Relaxed structures from a DFT study of interstitial Ta in La2O3 (P-3m1)

They can include metastable forms and reference structures, such as a clean host or a free molecule. Learned potentials proposed many of the starting structures, and made any amorphous part.

A periodic cell (La48O72Ta, charge +5), relaxed in r2SCAN:
121
Lattice="-11.8058 -6.8161 0 0 -13.6322 0 -7.8705 0 12.2532" pbc="T T T"
O -9.789 -17.005 0.045
O -11.814 -13.556 0.023
O -7.866 -13.633 0.04
O -3.952 -13.618 0.049
O -5.843 -10.241 0.023
O -2.066 -10.228 0.037
O -7.86 -6.734 0.035
O -1.908 -3.46 0.032
O -5.948 -3.447 0.014
O -9.837 -10.247 0.05
O -3.939 -6.811 0.138
La -11.819 -17.932 0.95
La -9.637 -8.056 1.025
La -2.153 -1.266 1.023
La -9.833 -14.751 1.524
La -5.917 -14.776 1.527
La -7.848 -11.367 1.525
La -3.903 -11.389 1.532
La -11.789 -11.338 1.518
La -5.859 -7.943 1.52
La -1.997 -7.919 1.515
La -7.915 -4.55 1.532
La -3.952 -4.586 1.519
O -1.469 -12.76 1.981
O -11.795 -8.506 2.027
O -10.347 -5.925 1.983
O -11.821 -16.007 2.168
O -7.87 -15.923 2.181
O -9.844 -12.485 2.174
O -5.882 -12.488 2.178
O -3.936 -9.131 2.194
O -7.941 -9.025 2.191
O -5.943 -5.654 2.19
O -1.931 -5.659 2.187
O -3.846 -2.24 2.19
Ta -11.807 -6.768 3.059
O -13.755 -14.778 3.936
O -9.88 -14.789 3.926
O -5.868 -14.788 3.93
O -3.855 -11.423 3.943
O -11.787 -11.271 3.922
O -7.869 -11.312 3.933
O -5.915 -7.956 3.943
O -7.966 -4.578 3.943
O -3.929 -4.527 3.947
O -11.817 -18.731 4.147
O -13.285 -7.643 4.109
O -10.314 -7.624 4.108
La -11.82 -15.95 4.58
La -7.858 -15.861 4.602
La -13.767 -12.515 4.592
La -9.809 -12.53 4.6
La -5.946 -12.504 4.603
La -7.887 -9.055 4.597
La -3.946 -9.076 4.596
La -5.886 -5.669 4.595
La -3.906 -2.264 4.596
La -13.988 -19.208 5.148
La -11.79 -9.307 5.069
La -9.638 -5.547 5.146
O -7.873 -13.625 5.982
O -13.773 -16.991 6.068
O -9.9 -16.965 6.083
O -11.792 -13.685 6.101
O -13.784 -10.222 6.069
O -9.77 -10.186 6.085
O -5.968 -10.2 6.103
O -7.827 -6.834 6.073
O -3.931 -6.817 6.079
O -5.849 -3.361 6.095
O -3.973 -0.081 6.085
O -11.803 -6.829 6.583
La -13.803 -14.776 7.6
La -9.889 -14.806 7.59
La -15.706 -11.379 7.602
La -7.883 -11.294 7.602
La -5.896 -7.911 7.6
La -5.841 -1.154 7.597
La -15.86 -18.094 7.73
La -11.811 -11.482 7.72
La -13.711 -7.94 7.73
La -9.887 -7.92 7.727
La -11.817 -4.593 7.727
La -7.74 -4.48 7.728
O -13.889 -5.624 8.237
O -9.733 -5.603 8.239
O -15.77 -15.876 8.292
O -11.857 -15.928 8.287
O -13.773 -12.527 8.289
O -9.788 -12.532 8.266
O -5.971 -12.508 8.27
O -11.79 -9.208 8.284
O -15.691 -9.118 8.286
O -7.865 -9.033 8.29
O -5.858 -5.66 8.291
O -7.856 -2.208 8.258
O -15.787 -18.145 10.083
O -13.805 -14.777 10.08
O -9.941 -14.84 10.102
O -17.701 -14.72 10.076
O -15.705 -11.378 10.081
O -11.807 -11.417 10.086
O -17.596 -8.003 10.103
O -13.715 -7.927 10.112
O -9.883 -7.898 10.109
O -11.82 -4.607 10.103
O -7.817 -4.521 10.084
O -7.883 -11.23 10.15
La -17.757 -19.339 10.647
La -11.925 -15.96 10.649
La -9.802 -12.542 10.645
La -15.63 -9.158 10.65
La -7.858 -8.938 10.64
La -7.861 -2.212 10.641
La -15.766 -15.879 10.768
La -17.666 -12.474 10.768
La -13.775 -12.526 10.77
La -11.793 -9.15 10.782
La -13.834 -5.655 10.777
La -9.789 -5.632 10.771
O -7.87 -13.65 11.788

A periodic cell (La48O72Ta, charge +2, atomic moments summing to 2.2 μB), relaxed in r2SCAN:
121
Lattice="-11.8058 -6.8161 0 0 -13.6322 0 -7.8705 0 12.2532" pbc="T T T"
O -9.843 -17.04 0.048
O -7.869 -13.633 0.026
O -3.933 -13.64 0.047
O -9.835 -10.222 0.047
O -1.973 -10.237 0.021
O -7.879 -6.808 0.02
O -1.953 -3.407 0.021
O -3.934 -6.818 0.075
La -11.81 -18.021 1.28
La -9.701 -8.029 1.28
La -2.099 -1.218 1.279
La -5.924 -14.781 1.521
La -9.835 -14.744 1.519
La -7.849 -11.376 1.519
La -3.873 -11.413 1.537
La -11.791 -11.283 1.537
La -5.866 -7.959 1.513
La -1.982 -7.92 1.515
La -7.945 -4.574 1.538
La -3.957 -4.574 1.514
O -11.814 -15.901 2.177
O -7.879 -15.919 2.174
O -1.776 -12.612 2.185
O -9.843 -12.483 2.173
O -5.886 -12.499 2.174
O -7.862 -9.084 2.176
O -3.925 -9.12 2.171
O -11.801 -8.868 2.186
O -10.032 -5.789 2.183
O -5.933 -5.675 2.169
O -1.946 -5.657 2.171
O -3.931 -2.283 2.178
Ta -11.805 -6.817 3.063
O -11.808 -18.398 3.939
O -11.795 -11.365 3.95
O -3.942 -11.367 3.949
O -13.578 -7.845 3.942
O -10.028 -7.839 3.94
O -7.873 -4.535 3.949
O -13.767 -14.784 3.954
O -9.858 -14.794 3.957
O -5.87 -14.775 3.958
O -7.88 -11.33 3.956
O -5.918 -7.952 3.952
O -3.925 -4.532 3.954
La -11.82 -15.984 4.59
La -7.846 -15.875 4.613
La -13.774 -12.523 4.608
La -9.823 -12.532 4.611
La -5.939 -12.492 4.614
La -3.956 -9.075 4.608
La -7.933 -9.037 4.588
La -5.88 -5.67 4.606
La -3.858 -2.245 4.589
La -13.909 -19.237 4.845
La -11.801 -9.245 4.846
La -9.705 -5.601 4.847
O -13.775 -17.046 6.081
O -9.852 -17.044 6.105
O -11.806 -13.661 6.138
O -7.87 -13.632 6.053
O -13.767 -10.228 6.079
O -9.832 -10.212 6.105
O -5.925 -10.212 6.138
O -7.872 -6.811 6.081
O -3.937 -6.817 6.1
O -5.881 -3.399 6.137
O -3.925 -0.01 6.106
O -11.804 -6.815 6.388
La -13.781 -14.77 7.622
La -9.869 -14.79 7.605
La -15.737 -11.367 7.621
La -7.872 -11.326 7.606
La -5.9 -7.949 7.622
La -5.871 -1.154 7.604
La -15.795 -18.149 7.685
La -11.805 -11.424 7.685
La -13.734 -7.93 7.688
La -9.877 -7.932 7.688
La -11.804 -4.59 7.69
La -7.819 -4.514 7.684
O -15.745 -15.897 8.294
O -11.835 -15.93 8.29
O -13.78 -12.507 8.294
O -9.811 -12.516 8.273
O -5.932 -12.512 8.273
O -11.806 -9.15 8.309
O -15.706 -9.101 8.287
O -7.877 -9.054 8.288
O -13.825 -5.65 8.31
O -9.784 -5.652 8.31
O -5.891 -5.683 8.293
O -7.868 -2.241 8.271
O -15.776 -18.165 10.092
O -17.701 -14.761 10.086
O -13.783 -14.768 10.086
O -9.891 -14.799 10.07
O -15.736 -11.37 10.085
O -11.798 -11.398 10.092
O -7.869 -11.301 10.071
O -17.657 -7.985 10.07
O -13.743 -7.939 10.107
O -9.863 -7.935 10.107
O -11.807 -4.578 10.109
O -7.84 -4.522 10.091
La -17.747 -19.338 10.692
La -11.856 -15.938 10.697
La -9.798 -12.519 10.692
La -15.686 -9.118 10.694
La -7.87 -9.028 10.695
La -7.872 -2.229 10.69
La -15.743 -15.901 10.76
La -17.699 -12.498 10.758
La -13.775 -12.501 10.758
La -11.803 -9.125 10.775
La -13.805 -5.665 10.776
La -9.806 -5.661 10.775
O -7.871 -13.635 11.991
O -13.795 -17.052 12.242
O -13.751 -10.24 12.242
O -7.868 -6.79 12.241

A periodic cell (La48O72Ta, charge +4, atomic moments summing to 0.7 μB), relaxed in r2SCAN:
121
Lattice="-11.8058 -6.8161 0 0 -13.6322 0 -7.8705 0 12.2532" pbc="T T T"
O -7.852 -13.625 0.034
O -3.903 -13.646 0.031
O -9.811 -10.269 0.035
O -2.051 -10.198 0.029
O -7.847 -6.745 0.038
O -5.926 -3.437 0.03
O -1.907 -3.412 0.015
O -9.78 -17.009 0.058
O -3.938 -6.809 0.118
La -11.841 -17.92 1.01
La -9.641 -8.095 1.061
La -2.065 -1.221 1.162
La -5.888 -14.778 1.524
La -9.82 -14.742 1.516
La -7.824 -11.38 1.516
La -3.846 -11.399 1.549
La -11.772 -11.303 1.528
La -5.857 -7.941 1.511
La -1.994 -7.903 1.508
La -3.942 -4.559 1.521
La -7.899 -4.543 1.51
O -1.548 -12.629 2.026
O -10.333 -5.935 1.988
O -11.716 -8.671 2.09
O -11.812 -15.955 2.155
O -7.854 -15.913 2.173
O -9.828 -12.482 2.175
O -5.852 -12.49 2.165
O -7.903 -9.05 2.171
O -3.933 -9.125 2.187
O -5.925 -5.654 2.186
O -1.929 -5.641 2.173
O -3.835 -2.237 2.224
Ta -11.784 -6.767 3.06
O -13.756 -14.779 3.931
O -9.864 -14.801 3.932
O -5.868 -14.783 3.932
O -11.782 -11.332 3.932
O -7.861 -11.313 3.934
O -5.931 -7.95 3.947
O -7.963 -4.579 3.909
O -3.883 -11.395 3.954
O -3.926 -4.535 3.952
O -11.867 -18.597 4.1
O -10.205 -7.738 4.074
O -13.28 -7.642 4.076
La -11.82 -15.978 4.566
La -7.848 -15.88 4.598
La -13.766 -12.524 4.594
La -9.798 -12.543 4.601
La -5.936 -12.501 4.604
La -3.956 -9.062 4.601
La -7.931 -9.037 4.573
La -5.896 -5.664 4.595
La -3.907 -2.269 4.617
La -11.762 -9.32 4.982
La -9.697 -5.581 5.03
La -13.969 -19.177 5.088
O -7.858 -13.624 5.996
O -13.787 -16.979 6.078
O -9.88 -16.999 6.097
O -11.79 -13.682 6.118
O -13.771 -10.218 6.053
O -9.776 -10.207 6.083
O -5.936 -10.212 6.144
O -7.849 -6.809 6.088
O -3.934 -6.824 6.079
O -5.85 -3.367 6.073
O -3.965 -0.068 6.078
O -11.77 -6.806 6.517
La -13.782 -14.779 7.608
La -9.874 -14.803 7.577
La -15.709 -11.384 7.6
La -7.872 -11.301 7.605
La -5.891 -7.921 7.595
La -5.847 -1.148 7.604
La -15.849 -18.097 7.729
La -11.797 -11.468 7.706
La -13.704 -7.934 7.696
La -9.879 -7.913 7.711
La -11.798 -4.581 7.723
La -7.773 -4.504 7.701
O -13.865 -5.626 8.236
O -7.844 -2.227 8.244
O -15.757 -15.875 8.306
O -11.842 -15.926 8.289
O -13.767 -12.518 8.283
O -9.783 -12.521 8.262
O -5.959 -12.513 8.294
O -11.789 -9.188 8.278
O -15.685 -9.114 8.269
O -7.865 -9.038 8.291
O -5.865 -5.662 8.278
O -9.75 -5.616 8.287
O -9.909 -14.823 10.037
O -15.783 -18.15 10.096
O -13.782 -14.771 10.089
O -17.694 -14.73 10.074
O -15.704 -11.382 10.062
O -11.794 -11.413 10.08
O -17.606 -8 10.111
O -13.716 -7.92 10.086
O -9.872 -7.904 10.104
O -11.814 -4.586 10.11
O -7.822 -4.526 10.076
O -7.871 -11.25 10.16
La -15.625 -9.156 10.644
La -7.859 -8.947 10.649
La -7.874 -2.224 10.641
La -17.748 -19.343 10.678
La -11.874 -15.934 10.676
La -9.8 -12.552 10.653
La -15.747 -15.873 10.767
La -17.674 -12.476 10.757
La -13.763 -12.516 10.766
La -11.792 -9.141 10.771
La -13.813 -5.656 10.766
La -9.793 -5.636 10.78
O -7.903 -13.688 11.858
O -13.73 -10.226 12.227
O -19.674 -13.563 12.251

A periodic cell (La24O36Ta, charge +3, atomic moments summing to 1.5 μB), relaxed in r2SCAN:
61
Lattice="7.8705 0 -6.1266 -3.9353 6.8161 -6.1266 3.9353 6.8161 6.1266" pbc="T T T"
O 1.988 5.623 -8.276
O 3.995 9.057 -8.243
O 5.952 5.23 -8.076
La 5.895 7.743 -7.722
La 1.962 7.936 -7.58
La 3.761 4.632 -7.26
O 3.983 6.829 -6.154
O 7.847 0.057 -6.109
O 0.084 6.82 -6.073
O 1.997 10.224 -6.12
O 5.934 10.283 -6.069
O 5.938 3.322 -5.757
La -1.98 5.828 -5.131
La 7.767 9.048 -4.93
La 3.96 9.03 -4.634
La -0.016 9.063 -4.643
La 7.866 2.25 -4.487
La 4.024 2.258 -4.526
La 1.78 5.618 -4.484
La 5.893 5.62 -4.52
La 6.03 12.379 -4.508
O -0.369 4.336 -4.146
O 3.857 4.584 -3.961
O 7.985 4.588 -4.015
O 1.986 7.909 -3.962
O 3.957 11.323 -3.958
O 8.198 11.275 -3.993
O 5.931 1.024 -3.897
O -1.964 7.789 -3.937
O 5.99 7.945 -3.95
Ta -1.913 3.464 -3.051
O 3.946 2.277 -2.15
O 5.941 5.671 -2.151
O 9.869 5.751 -2.171
O -0.084 9.006 -2.198
O -0.202 2.505 -2.114
O 1.873 5.606 -2.145
O 4.045 9.012 -2.135
O 8.184 9.308 -2.121
O 1.968 12.577 -2.096
La 1.871 1.279 -1.633
La 1.975 7.961 -1.583
La 6.109 7.97 -1.614
La 0.015 11.281 -1.607
La 3.903 11.314 -1.59
La 7.927 4.519 -1.484
La 3.953 4.554 -1.475
La 9.872 7.836 -1.175
La 0.183 4.577 -0.968
O 1.91 10.169 -0.339
O 2.045 3.301 -0.017
O 7.875 6.815 -0.047
O 0.062 6.862 0.019
O 5.92 10.202 0.002
O 3.918 6.757 0.057
La 4.12 8.964 1.123
La 5.945 5.655 1.498
La 2.057 5.867 1.636
O 2.041 8.339 2.142
O 3.949 4.541 2.155
O 5.895 7.959 2.152

A periodic cell (La24O36Ta, charge +4, atomic moments summing to 0.7 μB), relaxed in r2SCAN:
61
Lattice="7.8705 0 -6.1266 -3.9353 6.8161 -6.1266 3.9353 6.8161 6.1266" pbc="T T T"
O 5.913 5.822 -8.291
O 1.97 5.825 -8.229
O 3.469 9.231 -8.084
La 5.708 8.121 -7.783
La 3.963 4.531 -7.75
La 1.966 7.746 -6.974
O 5.894 3.42 -6.57
O -0.134 6.85 -6.165
O 5.899 10.128 -6.162
O 1.954 3.492 -6.063
O 3.968 6.764 -6.117
O 7.772 13.537 -6.082
O 1.992 10.276 -5.64
La 8.016 2.144 -5.223
La 3.829 2.22 -5.163
La 5.918 5.86 -5.106
La -1.939 5.7 -4.64
La 7.848 9.11 -4.645
La 0.025 9.114 -4.476
La 3.928 9.145 -4.467
La 2.164 5.477 -4.425
La 5.96 12.735 -4.447
O 5.962 1.613 -4.125
O 7.415 4.217 -4.077
O 4.371 4.319 -4.084
O 0.035 4.535 -3.964
O 1.972 7.804 -4.019
O 5.904 7.847 -3.965
O -2.083 8.039 -3.986
O 7.851 11.384 -3.968
O 4.055 11.433 -3.908
Ta 5.907 3.362 -3.037
O 9.686 5.614 -2.158
O 0.129 2.191 -2.099
O 2.073 5.612 -2.11
O 7.762 9.02 -2.136
O -0.034 9.083 -2.139
O 3.941 9.065 -2.129
O 1.966 12.529 -2.121
O 4.438 2.542 -1.956
O 5.859 5.213 -2.036
La 2.225 1.193 -1.642
La -0.046 4.544 -1.618
La 5.841 7.732 -1.635
La 9.839 7.97 -1.631
La 1.934 7.949 -1.462
La -0.026 11.4 -1.454
La 3.963 11.351 -1.439
La 7.977 4.593 -0.995
La 3.812 4.685 -0.923
O 1.998 3.412 0.025
O 7.874 6.797 0.024
O 4.028 6.899 -0.013
O 1.956 10.206 0.01
O 0.099 6.761 0.077
La 3.964 9.048 1.495
La 1.74 5.62 1.663
La 5.914 5.66 1.663
O 3.817 4.628 2.165
O 1.968 7.923 2.159
O 6.07 8.039 2.179

A periodic cell (La24O36Ta, charge +5), relaxed in HSE06:
61
Lattice="7.8705 0 -6.1266 -3.9353 6.8161 -6.1266 3.9353 6.8161 6.1266" pbc="T T T"
Ta 3.922 6.863 -9.216
O 5.396 5.996 -8.156
O 2.449 6.027 -8.145
O 3.94 8.497 -8.1
La 3.903 4.385 -7.073
La 6.064 8.007 -6.983
La 1.819 8.057 -6.971
O -0.04 6.816 -6.151
O 5.885 10.234 -6.157
O 5.865 3.458 -6.119
O 3.932 6.78 -5.629
La 7.891 2.459 -5.336
La -1.848 5.561 -5.252
La 5.739 12.427 -5.264
La 2.007 5.673 -4.475
La 5.868 5.678 -4.474
La 3.926 9.062 -4.474
La 7.943 9.335 -4.456
La 4.133 2.097 -4.446
La -0.284 9.014 -4.436
O 6.435 0.88 -4.194
O -2.497 7.672 -4.187
O 7.844 11.951 -4.132
O 7.864 4.353 -4.03
O -0.147 4.629 -4.012
O 1.824 8.033 -4.021
O 6.038 8.025 -4.022
O 4.094 11.435 -4.007
O 3.923 4.387 -3.94
O 9.693 5.603 -2.186
O 1.932 5.678 -2.152
O 5.936 5.656 -2.153
O 3.944 9.127 -2.159
O 7.881 9.253 -2.162
O 2.1 12.408 -2.185
O 4.094 2.164 -2.14
O -0.002 2.438 -2.107
O -0.168 8.997 -2.139
La 1.95 1.111 -1.682
La 7.805 4.269 -1.725
La -0.192 4.753 -1.722
La 9.853 7.912 -1.687
La 0.003 11.391 -1.69
La 4.184 11.438 -1.708
La 3.912 4.507 -1.48
La 5.939 7.935 -1.494
La 1.955 7.991 -1.493
O 6.044 3.486 -0.071
O 0.013 6.682 -0.063
O 5.796 10.318 -0.065
O 2.109 3.345 0.034
O 3.95 6.846 -0.012
O 7.88 6.969 0.038
O 1.84 10.156 0.032
La 5.912 5.641 1.449
La 1.928 5.686 1.449
La 3.968 9.104 1.457
O 3.925 4.506 2.117
O 1.951 7.979 2.124
O 5.939 7.968 2.129
O 3.933 6.782 5.581

A periodic cell (La24O36Ta, charge +4, net moment 1 μB), relaxed in HSE06:
61
Lattice="7.8705 0 -6.1266 -3.9353 6.8161 -6.1266 3.9353 6.8161 6.1266" pbc="T T T"
Ta 3.933 6.861 -9.216
O 5.469 5.902 -8.167
O 2.434 6.01 -8.174
O 3.873 8.612 -8.127
La 3.926 4.362 -7.153
La 6.002 8.004 -7.101
La 1.82 8.079 -7.038
O -0.032 6.81 -6.154
O 5.898 10.244 -6.151
O 5.87 3.461 -6.134
O 3.945 6.806 -5.675
La 7.868 2.482 -5.268
La -1.842 5.536 -5.198
La 5.805 12.447 -5.121
La 4.132 2.102 -4.458
La 2.018 5.682 -4.503
La 5.87 5.697 -4.498
La -0.258 9.034 -4.476
La 3.935 9.067 -4.49
La 7.934 9.305 -4.487
O 6.37 0.994 -4.17
O -2.478 7.676 -4.173
O 7.92 11.823 -4.093
O 3.926 4.402 -3.958
O 7.865 4.406 -4.025
O -0.101 4.61 -4.015
O 1.836 8.032 -4.028
O 6.012 8.022 -3.989
O 4.09 11.425 -3.967
O 9.717 5.608 -2.224
O 1.933 5.689 -2.166
O 5.921 5.659 -2.161
O -0.171 9.005 -2.179
O 3.933 9.115 -2.162
O 7.875 9.193 -2.164
O 2.084 12.411 -2.17
O 4.046 2.184 -2.138
O -0.005 2.418 -2.105
La 1.938 1.105 -1.654
La 7.813 4.309 -1.688
La -0.196 4.747 -1.709
La 9.849 7.892 -1.665
La -0.014 11.385 -1.669
La 4.16 11.417 -1.671
La 3.906 4.521 -1.491
La 5.928 7.933 -1.487
La 1.935 7.993 -1.501
O 6.008 3.498 -0.053
O 0.004 6.731 -0.074
O 5.808 10.293 -0.086
O 2.099 3.366 0.049
O 3.948 6.836 -0.011
O 7.886 6.915 0.045
O 1.868 10.145 0.018
La 1.938 5.69 1.444
La 5.932 5.639 1.458
La 3.971 9.092 1.467
O 3.935 4.513 2.123
O 1.965 7.977 2.13
O 5.937 7.956 2.143
O 3.909 6.761 5.633

A periodic cell (La24O36Ta, charge +3, net moment 2 μB), relaxed in HSE06:
61
Lattice="7.8705 0 -6.1266 -3.9353 6.8161 -6.1266 3.9353 6.8161 6.1266" pbc="T T T"
O 3.867 6.831 -12.133
O 1.973 5.648 -8.301
O 5.915 5.726 -8.316
O 3.807 9.136 -8.09
La 3.994 4.477 -7.679
La 5.838 7.998 -7.695
La 1.973 7.678 -7.216
O 5.931 3.395 -6.305
O -0.049 6.71 -6.16
O 6.026 10.2 -6.153
O 3.971 6.621 -6.062
O 2.07 3.441 -6.007
O 7.909 6.682 -6
La 3.895 2.206 -4.79
La 7.97 2.217 -4.805
La 5.926 5.733 -4.763
La -1.925 5.665 -4.617
La -0.012 9.044 -4.57
La 4.006 9.061 -4.574
La 7.884 9.084 -4.614
La 2.086 5.513 -4.502
La 6.007 12.625 -4.5
O 1.997 7.919 -4.143
O 3.973 11.352 -4.097
O 0.031 4.513 -3.963
O 5.909 7.908 -3.954
O -1.963 7.968 -3.954
O 7.898 11.347 -3.959
O 5.939 1.544 -3.753
O 4.301 4.308 -3.739
O 7.551 4.303 -3.738
Ta 5.932 3.376 -2.578
O 0.095 2.233 -2.173
O 1.979 5.699 -2.186
O 9.894 5.657 -2.184
O 7.848 9.022 -2.176
O 0.018 9.055 -2.197
O 3.965 9.062 -2.2
O 1.99 12.483 -2.2
O 4.106 2.327 -1.991
O 5.939 5.503 -2.022
La 2.104 1.146 -1.575
La -0.036 4.529 -1.555
La 5.908 7.828 -1.572
La 9.895 7.982 -1.558
La 1.991 7.967 -1.51
La 0.052 11.323 -1.511
La 3.933 11.325 -1.512
La 8.127 4.636 -1.123
La 3.752 4.668 -1.134
O 5.917 3.415 -0.379
O 1.991 10.199 -0.075
O 3.921 6.876 -0.028
O 1.867 3.479 0.068
O 8.043 6.869 0.066
La 3.958 9.048 1.514
La 1.832 5.65 1.621
La 5.916 5.694 1.553
O 3.949 4.524 2.038
O 1.986 7.932 2.165
O 5.966 7.924 2.17

A periodic cell (La24O36Ta, charge +2, net moment 3 μB), relaxed in HSE06:
61
Lattice="7.8705 0 -6.1266 -3.9353 6.8161 -6.1266 3.9353 6.8161 6.1266" pbc="T T T"
Ta 3.937 6.818 -9.193
O 2.182 5.8 -8.302
O 5.698 5.809 -8.306
O 3.932 8.849 -8.307
La 3.94 4.406 -7.364
La 1.846 8.023 -7.364
La 6.023 8.026 -7.36
O 5.905 3.413 -6.128
O 0.002 6.818 -6.127
O 5.902 10.226 -6.128
O 3.939 6.821 -5.834
La 7.867 2.415 -4.892
La -1.844 5.612 -4.894
La 5.784 12.425 -4.896
La 4.04 2.166 -4.523
La 2.02 5.692 -4.541
La 5.87 5.724 -4.54
La 3.917 9.042 -4.539
La -0.147 9.052 -4.524
La 7.914 9.233 -4.523
O 6.109 1.011 -3.952
O 7.85 4.52 -3.971
O -0.011 4.575 -3.973
O -2.18 7.836 -3.958
O 3.972 11.358 -3.969
O 7.876 11.602 -3.952
O 3.946 4.469 -3.943
O 1.896 7.984 -3.943
O 5.965 8.002 -3.942
O 3.948 2.243 -2.158
O -0.01 2.351 -2.187
O 9.777 5.633 -2.188
O -0.036 9.094 -2.162
O 7.894 9.117 -2.159
O 2.042 12.469 -2.184
O 1.959 5.688 -2.15
O 5.903 5.672 -2.15
O 3.944 9.099 -2.148
La 1.916 1.129 -1.589
La 7.827 4.402 -1.607
La -0.102 4.656 -1.608
La 9.873 7.911 -1.59
La 0.02 11.411 -1.591
La 4.085 11.399 -1.606
La 3.916 4.537 -1.49
La 5.921 7.943 -1.49
La 1.969 7.979 -1.49
O 5.934 3.408 -0.06
O -0.012 6.801 -0.058
O 5.897 10.243 -0.058
O 3.937 6.818 -0.002
O 1.976 3.391 0.054
O 7.882 6.833 0.054
O 1.937 10.225 0.056
La 1.951 5.692 1.486
La 5.902 5.658 1.487
La 3.956 9.097 1.486
O 3.928 4.537 2.144
O 5.914 7.948 2.147
O 1.968 7.962 2.146
O 3.933 6.814 5.829

A periodic cell (La24O36Ta, charge +1), relaxed in HSE06:
61
Lattice="7.8705 0 -6.1266 -3.9353 6.8161 -6.1266 3.9353 6.8161 6.1266" pbc="T T T"
O 6.135 5.825 -8.458
O 3.929 9.105 -8.318
O 1.983 5.707 -8.16
La 4.096 4.578 -7.724
La 2.016 8.005 -7.67
La 5.836 8.008 -7.548
O 5.883 3.476 -6.223
O 4.042 6.818 -6.174
O 5.972 10.235 -6.22
O 7.784 0.063 -6.102
O 2.081 10.303 -6.1
O 7.881 6.828 -6.002
O 0.014 6.825 -5.664
La -2.116 5.615 -4.9
La 2.126 5.597 -4.897
La 0.026 9.28 -4.907
La 7.968 2.23 -4.583
La 3.951 2.264 -4.604
La 5.963 5.698 -4.59
La 3.855 9.062 -4.581
La 7.86 9.057 -4.59
La 5.896 12.52 -4.609
O 7.888 4.523 -3.954
O 0.006 4.677 -4.017
O -1.845 7.911 -4.024
O 1.876 7.905 -4.021
O 5.878 7.978 -3.951
O 5.912 1.154 -3.93
O 3.995 4.504 -3.934
O 3.953 11.379 -3.923
O 7.814 11.357 -3.939
Ta 0.013 6.831 -3.377
O 1.759 5.827 -2.332
O 0.013 8.838 -2.323
O 0.021 2.269 -2.187
O 5.909 5.706 -2.173
O 9.845 5.684 -2.175
O 3.957 9.12 -2.185
O 7.895 9.102 -2.175
O 3.938 2.283 -2.021
O 1.986 12.505 -2.023
La 3.855 4.677 -1.592
La -0.044 11.236 -1.594
La 1.93 1.161 -1.541
La 7.862 4.564 -1.513
La 9.856 7.946 -1.514
La 5.929 7.982 -1.51
La 3.965 11.328 -1.538
La 0.012 4.474 -1.421
La 2.058 8.011 -1.418
O 3.918 6.778 -0.095
O 1.941 3.519 -0.046
O 7.881 6.83 0.043
O 5.918 10.13 0.024
O 1.916 10.158 -0.044
La 1.954 5.73 1.536
La 5.933 5.704 1.523
La 3.956 9.204 1.546
O 3.97 4.62 2.194
O 2.009 7.988 2.17
O 5.915 7.961 2.201

A periodic cell (La24O36Ta, charge +3), relaxed in HSE06:
61
Lattice="7.8705 0 -6.1266 -3.9353 6.8161 -6.1266 3.9353 6.8161 6.1266" pbc="T T T"
Ta 3.939 6.82 -9.194
O 5.539 5.78 -8.183
O 2.453 5.982 -8.152
O 3.836 8.743 -8.208
La 3.963 4.32 -7.18
La 5.927 7.976 -7.238
La 1.828 8.121 -7.135
O 5.905 3.415 -6.126
O 0.005 6.816 -6.126
O 5.907 10.226 -6.126
O 3.983 6.875 -5.715
La 7.846 2.503 -5.079
La -1.825 5.509 -5.126
La 5.875 12.478 -5.017
La 4.105 2.099 -4.454
La 2.026 5.706 -4.528
La 5.882 5.742 -4.497
La -0.213 9.05 -4.497
La 3.953 9.077 -4.489
La 7.914 9.269 -4.506
O 6.27 1.043 -4.078
O -2.45 7.652 -4.118
O 7.972 11.711 -4.053
O 3.939 4.426 -3.994
O 7.865 4.488 -3.98
O -0.048 4.597 -4.008
O 1.861 8.033 -4.006
O 5.991 8.021 -3.913
O 4.094 11.432 -3.92
O 9.754 5.618 -2.222
O 1.945 5.7 -2.176
O -0.159 9.017 -2.208
O 3.985 2.224 -2.12
O -0.002 2.39 -2.134
O 5.902 5.658 -2.147
O 3.924 9.121 -2.141
O 7.876 9.149 -2.147
O 2.075 12.418 -2.118
La -0.171 4.718 -1.675
La 1.911 1.112 -1.601
La 7.836 4.367 -1.618
La 9.857 7.895 -1.63
La -0.02 11.371 -1.644
La 4.15 11.404 -1.631
La 3.901 4.555 -1.504
La 5.92 7.93 -1.475
La 1.925 7.999 -1.508
O 0.013 6.756 -0.052
O 5.822 10.26 -0.084
O 5.979 3.494 -0.022
O 3.938 6.82 0.002
O 7.854 6.881 0.048
O 1.891 10.138 0.018
O 2.054 3.373 0.08
La 5.951 5.637 1.507
La 1.95 5.701 1.465
La 3.966 9.086 1.498
O 3.951 4.517 2.137
O 1.972 7.972 2.146
O 5.922 7.938 2.174
O 3.886 6.758 5.705

A periodic cell (La24O36Ta, charge +2, net moment 1 μB), relaxed in HSE06:
61
Lattice="7.8705 0 -6.1266 -3.9353 6.8161 -6.1266 3.9353 6.8161 6.1266" pbc="T T T"
O 6.199 5.877 -8.466
O 3.937 9.084 -8.294
O 1.991 5.698 -8.155
La 4.109 4.576 -7.747
La 2.003 7.999 -7.666
La 5.822 8.021 -7.481
O 5.899 3.497 -6.234
O 4.047 6.779 -6.172
O 5.981 10.211 -6.226
O 7.784 0.067 -6.102
O 7.895 6.819 -5.968
O 0.029 6.828 -5.687
La -2.132 5.616 -4.945
La 2.176 5.559 -4.945
La 0.02 9.314 -4.939
La 7.969 2.219 -4.565
La 3.948 2.255 -4.603
La 5.979 5.693 -4.577
La 3.847 9.068 -4.558
La 7.866 9.053 -4.581
La 5.898 12.523 -4.601
O 0.005 4.7 -4.055
O -1.826 7.901 -4.06
O 1.86 7.895 -4.055
O 5.865 7.982 -3.955
O 5.914 1.156 -3.923
O 3.983 4.518 -3.94
O 7.895 4.505 -3.938
O 3.953 11.371 -3.925
O 7.838 11.364 -3.941
Ta 0.015 6.83 -3.45
O 1.711 5.841 -2.351
O -0.015 8.77 -2.335
O 0.02 2.295 -2.182
O 5.909 5.708 -2.167
O 9.849 5.682 -2.156
O 3.937 9.114 -2.176
O 7.888 9.108 -2.165
O 3.935 2.289 -2.023
O 1.983 12.507 -2.016
La 1.924 1.165 -1.551
La 3.86 4.684 -1.597
La -0.048 11.236 -1.588
La 7.861 4.561 -1.506
La 5.925 7.981 -1.512
La 9.86 7.95 -1.503
La 3.961 11.33 -1.543
La 0.02 4.474 -1.385
La 2.041 8 -1.4
O 3.892 6.767 -0.1
O 1.891 10.146 -0.055
O 1.958 3.537 -0.044
O 5.983 3.501 0.032
O 5.934 10.167 0.038
O 7.881 6.835 0.06
La 5.935 5.709 1.522
La 1.954 5.736 1.557
La 3.95 9.206 1.557
O 3.978 4.598 2.205
O 2.017 7.996 2.188
O 5.904 7.968 2.197
